Crystal record: TiWGa6 (C2/m)

The starting structure is that of TaGa3 (I4/mmm), with Ta replaced by equal parts of Ti and W in one ordered arrangement.

Method
We optimised the atoms and lattice with plane-wave PBE in GPAW, keeping the symmetry. We then ran r2SCAN (GPAW) on the result. For comparison we relaxed it with the machine-learned potential PET-MAD-S 1.6.

Computing times, on virtual CPUs of a shared server
Method | k-points | One run
PBE (GPAW) | 10×10×5 | 2.5 min on 4 CPUs
r2SCAN (GPAW) | 10×10×5 | 6.4 min on 6 CPUs
PET-MAD-S 1.6 | n/a | under 1 s on 1 CPU
One run is the wall time to compute the 8-atom cell from scratch, at fixed geometry with those k-points, plus any analysis of its bands, orbitals and charges, which differs between methods.

The density of states is a broadened average over interpolated bands, and can be 20% or more from the value at the Fermi level itself.

Structure
Monoclinic, C2/m (No. 12), with a = 9.466 Å, b = 3.786 Å, c = 7.625 Å, β = 113.7°
Ti 2c (0, 0, 1/2)
Ga 4i (0.500, 0, 0.252), 4i (0.251, 0, 0.376), 4i (0.752, 0, 0.127)
W 2a (0, 0, 0)

Properties
Formation energy (eV/atom): PBE gives −0.149, PET-MAD-S 1.6 gives −0.172
Volume per atom (Å³): PBE gives 15.64, PET-MAD-S 1.6 gives 14.94
Bulk modulus (GPa): PET-MAD-S 1.6 gives 122
Density of states at E_F (states/eV per atom): PBE gives 0.28, r2SCAN gives 0.22
Highest phonon at Γ (cm⁻¹): PBE gives 255, PET-MAD-S 1.6 gives 268

It has no band gap in PBE, and the states at the Fermi level are mainly W d and Ti d.

Stability
At 0 K, PBE finds no imaginary vibration at the zone centre, though PET-MAD-S 1.6 finds a vibration that is very soft or unstable.